Relaxed structures: Fe3NiN

Hydrostatic pressure was applied to Fe3NiN. The atoms and the lattice relaxed at each pressure.

Fe3NiN (Pm-3m), spin-polarized, relaxed in PBEsol (VASP):
{"group": "Pm-3m", "cell": {"a": 3.716}, "sites": [["Fe", "3c", 0, 0.5, 0.5], ["N", "1b", 0.5, 0.5, 0.5], ["Ni", "1a", 0, 0, 0]]}

Fe3NiN (Pm-3m), at 1.5 GPa, spin-polarized, relaxed in PBEsol (VASP):
{"group": "Pm-3m", "cell": {"a": 3.705}, "sites": [["Fe", "3c", 0, 0.5, 0.5], ["N", "1b", 0.5, 0.5, 0.5], ["Ni", "1a", 0, 0, 0]]}

Fe3NiN (Pm-3m), at 3 GPa, spin-polarized, relaxed in PBEsol (VASP):
{"group": "Pm-3m", "cell": {"a": 3.68}, "sites": [["Fe", "3c", 0, 0.5, 0.5], ["N", "1b", 0.5, 0.5, 0.5], ["Ni", "1a", 0, 0, 0]]}

Fe3NiN (Pm-3m), at 4.5 GPa, spin-polarized, relaxed in PBEsol (VASP):
{"group": "Pm-3m", "cell": {"a": 3.669}, "sites": [["Fe", "3c", 0, 0.5, 0.5], ["N", "1b", 0.5, 0.5, 0.5], ["Ni", "1a", 0, 0, 0]]}

Fe3NiN (Pm-3m), at 6 GPa, spin-polarized, relaxed in PBEsol (VASP):
{"group": "Pm-3m", "cell": {"a": 3.661}, "sites": [["Fe", "3c", 0, 0.5, 0.5], ["N", "1b", 0.5, 0.5, 0.5], ["Ni", "1a", 0, 0, 0]]}
